Computed properties of CaPbTe2 (P4/mmm)

This crystal was built from CaPbSe2 (P4/mmm) by replacing Se by Te.

Method
The geometry is from PBE (VASP, 450 eV cutoff) under symmetry constraints. Single-point runs followed with the hybrid HSE06@PBE (GPAW) and GLLB-SC (GPAW). Values from the machine-learned potential PET-OMAD-S follow a separate relaxation.

Computing times, on virtual CPUs of a shared server
Method | k-points | One run
PBE (VASP) | 7×7×5 | not given
GLLB-SC (GPAW) | 7×7×5 | 94 s on 2 CPUs
HSE06@PBE (GPAW) | 4×4×3 | 61 s on 2 CPUs
PET-OMAD-S | n/a | under 1 s on 1 CPU
One run is the wall time to compute the 4-atom cell from scratch, at fixed geometry with those k-points, plus any analysis of its bands, orbitals and charges, which differs between methods.

The HSE06@PBE k-mesh misses a band edge, which was reached by a step of 0.23 eV along the PBE bands. Spin-orbit coupling is left out of the properties listed below, though the crystal holds Pb and Te.

Structure
The crystal is tetragonal (P4/mmm). Its primitive cell in JSON:
{"lattice_angstrom": [[4.5945, 0.0, 0.0], [0.0, 4.5945, 0.0], [0.0, 0.0, 6.4868]], "species": ["Ca", "Te", "Te", "Pb"], "fractional": [[0.0, 0.0, 0.5], [0.0, 0.0, 0.0], [0.5, 0.5, 0.5], [0.5, 0.5, 0.0]]}

Ca has 6 Te at 3.24 to 3.25 Å.

Stability
At 0 K, PBE finds no imaginary vibration at the zone centre.

Properties
Property | Method and value
Band gap (eV) | PBE gives 1.09, HSE06@PBE gives 1.43, GLLB-SC gives 1.81
Formation energy (eV/atom) | PBE gives −1.027, PET-OMAD-S gives −1.006
Volume per atom (Å³) | PBE gives 34.23, PET-OMAD-S gives 32.50
Bulk modulus (GPa) | PBE gives 38, PET-OMAD-S gives 41
Harmonic-mean electron mass (m_e) | PBE gives 0.138, GLLB-SC gives 0.157
Harmonic-mean hole mass (m_e) | GLLB-SC gives 0.16

In PBE the gap is direct; the valence edge is mainly Te p and Pb s; the conduction edge is mainly Pb p.